Relaxed structures: Hf5Te4

In Hf5Te4, one Hf atom in 15 (12-fold site) was replaced by Ru, Sb or La. All runs used one cell of 27 atoms, in which the atoms and the lattice relaxed.

Hf5Te4 (I4/m), relaxed in SOGGA (VASP):
{"group": "I4/m", "cell": {"a": 10.585, "c": 3.695}, "sites": [["Hf", "2a", 0, 0, 0], ["Hf", "8h", 0.133, 0.8099, 0.5], ["Te", "8h", 0.0502, 0.288, 0]]}

Hf5Te4 (I4/m), relaxed in HISS (our DFT code):
{"group": "I4/m", "cell": {"a": 10.77, "c": 3.713}, "sites": [["Hf", "2a", 0, 0, 0], ["Hf", "8h", 0.1335, 0.8073, 0.5], ["Te", "8h", 0.0508, 0.2827, 0]]}

Ru substituting for Hf (12-fold site) in Hf5Te4 (I4/m), 1 in 15, relaxed in r2SCAN (our DFT code):
{"group": "I4/m", "cell": {"a": 10.696, "c": 11.371}, "sites": [["Hf", "4e", 0, 0, 0.3217], ["Hf", "8h", 0.1235, 0.1861, 0.5], ["Hf", "16i", 0.1195, 0.1826, 0.1455], ["Ru", "2a", 0, 0, 0], ["Te", "8h", 0.0587, 0.6886, 0], ["Te", "16i", 0.0625, 0.7229, 0.3276]]}

Ru substituting for Hf (12-fold site) in Hf5Te4 (I4/m), 1 in 15, relaxed in PBEsol (our DFT code):
{"group": "I4/m", "cell": {"a": 10.555, "c": 11.16}, "sites": [["Hf", "4e", 0, 0, 0.3258], ["Hf", "8h", 0.1286, 0.1872, 0.5], ["Hf", "16i", 0.1241, 0.1833, 0.1506], ["Ru", "2a", 0, 0, 0], ["Te", "8h", 0.0543, 0.6894, 0], ["Te", "16i", 0.0569, 0.7177, 0.3287]]}

Ru substituting for Hf (12-fold site) in Hf5Te4 (I4/m), 1 in 15, relaxed in SOGGA (VASP):
{"group": "I4/m", "cell": {"a": 10.5, "c": 11.083}, "sites": [["Hf", "4e", 0, 0, 0.3266], ["Hf", "8h", 0.1301, 0.1875, 0.5], ["Hf", "16i", 0.1257, 0.1839, 0.1521], ["Ru", "2a", 0, 0, 0], ["Te", "8h", 0.0529, 0.6898, 0], ["Te", "16i", 0.0551, 0.7158, 0.329]]}

Ru substituting for Hf (12-fold site) in Hf5Te4 (I4/m), 1 in 15, relaxed in HISS (our DFT code):
{"group": "I4/m", "cell": {"a": 10.631, "c": 11.274}, "sites": [["Hf", "4e", 0, 0, 0.3247], ["Hf", "8h", 0.1282, 0.1882, 0.5], ["Hf", "16i", 0.1236, 0.1848, 0.149], ["Ru", "2a", 0, 0, 0], ["Te", "8h", 0.0556, 0.693, 0], ["Te", "16i", 0.0585, 0.7213, 0.3287]]}

Ru substituting for Hf (12-fold site) in Hf5Te4 (I4/m), 1 in 15, relaxed in HSE06 (our DFT code):
{"group": "I4/m", "cell": {"a": 10.665, "c": 11.28}, "sites": [["Hf", "4e", 0, 0, 0.3241], ["Hf", "8h", 0.1274, 0.1878, 0.5], ["Hf", "16i", 0.1227, 0.1839, 0.1478], ["Ru", "2a", 0, 0, 0], ["Te", "8h", 0.0559, 0.6903, 0], ["Te", "16i", 0.0593, 0.721, 0.3283]]}

Sb substituting for Hf (12-fold site) in Hf5Te4 (I4/m), 1 in 15, relaxed in r2SCAN (our DFT code):
{"group": "I4/m", "cell": {"a": 10.836, "c": 11.156}, "sites": [["Hf", "4e", 0, 0, 0.3059], ["Hf", "8h", 0.1251, 0.1831, 0.5], ["Hf", "16i", 0.1305, 0.1946, 0.1441], ["Sb", "2a", 0, 0, 0], ["Te", "8h", 0.0592, 0.6823, 0], ["Te", "16i", 0.0561, 0.7263, 0.3247]]}

Sb substituting for Hf (12-fold site) in Hf5Te4 (I4/m), 1 in 15, relaxed in PBEsol (our DFT code):
{"group": "I4/m", "cell": {"a": 10.711, "c": 10.959}, "sites": [["Hf", "4e", 0, 0, 0.31], ["Hf", "8h", 0.1275, 0.1835, 0.5], ["Hf", "16i", 0.1325, 0.1945, 0.1476], ["Sb", "2a", 0, 0, 0], ["Te", "8h", 0.0564, 0.6812, 0], ["Te", "16i", 0.0531, 0.7221, 0.3253]]}

Sb substituting for Hf (12-fold site) in Hf5Te4 (I4/m), 1 in 15, relaxed in SOGGA (VASP):
{"group": "I4/m", "cell": {"a": 10.662, "c": 10.883}, "sites": [["Hf", "4e", 0, 0, 0.3104], ["Hf", "8h", 0.1284, 0.1836, 0.5], ["Hf", "16i", 0.1333, 0.1946, 0.1485], ["Sb", "2a", 0, 0, 0], ["Te", "8h", 0.0554, 0.6803, 0], ["Te", "16i", 0.0519, 0.7206, 0.3254]]}

Sb substituting for Hf (12-fold site) in Hf5Te4 (I4/m), 1 in 15, relaxed in HISS (our DFT code):
{"group": "I4/m", "cell": {"a": 10.798, "c": 11.082}, "sites": [["Hf", "4e", 0, 0, 0.3043], ["Hf", "8h", 0.1273, 0.1842, 0.5], ["Hf", "16i", 0.1321, 0.1959, 0.1437], ["Sb", "2a", 0, 0, 0], ["Te", "8h", 0.058, 0.6817, 0], ["Te", "16i", 0.0546, 0.727, 0.3247]]}

Sb substituting for Hf (12-fold site) in Hf5Te4 (I4/m), 1 in 15, relaxed in HSE06 (our DFT code):
{"group": "I4/m", "cell": {"a": 10.823, "c": 11.075}, "sites": [["Hf", "4e", 0, 0, 0.3056], ["Hf", "8h", 0.1274, 0.1842, 0.5], ["Hf", "16i", 0.1324, 0.1957, 0.1449], ["Sb", "2a", 0, 0, 0], ["Te", "8h", 0.0576, 0.6819, 0], ["Te", "16i", 0.0541, 0.7258, 0.3249]]}

La substituting for Hf (12-fold site) in Hf5Te4 (I4/m), 1 in 15, relaxed in r2SCAN (our DFT code):
{"group": "I4/m", "cell": {"a": 10.873, "c": 11.273}, "sites": [["Hf", "4e", 0, 0, 0.334], ["Hf", "8h", 0.1317, 0.1902, 0.5], ["Hf", "16i", 0.1347, 0.1937, 0.1663], ["La", "2a", 0, 0, 0], ["Te", "8h", 0.0528, 0.7077, 0], ["Te", "16i", 0.0519, 0.719, 0.333]]}

La substituting for Hf (12-fold site) in Hf5Te4 (I4/m), 1 in 15, relaxed in PBEsol (our DFT code):
{"group": "I4/m", "cell": {"a": 10.716, "c": 11.145}, "sites": [["Hf", "4e", 0, 0, 0.3343], ["Hf", "8h", 0.1324, 0.1894, 0.5], ["Hf", "16i", 0.1349, 0.1923, 0.1652], ["La", "2a", 0, 0, 0], ["Te", "8h", 0.0513, 0.7039, 0], ["Te", "16i", 0.0507, 0.7157, 0.3326]]}

La substituting for Hf (12-fold site) in Hf5Te4 (I4/m), 1 in 15, relaxed in SOGGA (VASP):
{"group": "I4/m", "cell": {"a": 10.68, "c": 11.05}, "sites": [["Hf", "4e", 0, 0, 0.3344], ["Hf", "8h", 0.1332, 0.1899, 0.5], ["Hf", "16i", 0.1355, 0.1924, 0.1648], ["La", "2a", 0, 0, 0], ["Te", "8h", 0.0503, 0.7028, 0], ["Te", "16i", 0.0499, 0.7147, 0.3325]]}

La substituting for Hf (12-fold site) in Hf5Te4 (I4/m), 1 in 15, relaxed in HISS (our DFT code):
{"group": "I4/m", "cell": {"a": 10.905, "c": 11.117}, "sites": [["Hf", "4e", 0, 0, 0.335], ["Hf", "8h", 0.1332, 0.1929, 0.5], ["Hf", "16i", 0.1358, 0.1958, 0.1678], ["La", "2a", 0, 0, 0], ["Te", "8h", 0.0517, 0.71, 0], ["Te", "16i", 0.0512, 0.7194, 0.3337]]}

La substituting for Hf (12-fold site) in Hf5Te4 (I4/m), 1 in 15, relaxed in HSE06 (our DFT code):
{"group": "I4/m", "cell": {"a": 10.919, "c": 11.139}, "sites": [["Hf", "4e", 0, 0, 0.3348], ["Hf", "8h", 0.1332, 0.1925, 0.5], ["Hf", "16i", 0.1357, 0.1953, 0.1674], ["La", "2a", 0, 0, 0], ["Te", "8h", 0.0517, 0.7093, 0], ["Te", "16i", 0.0512, 0.7187, 0.3335]]}
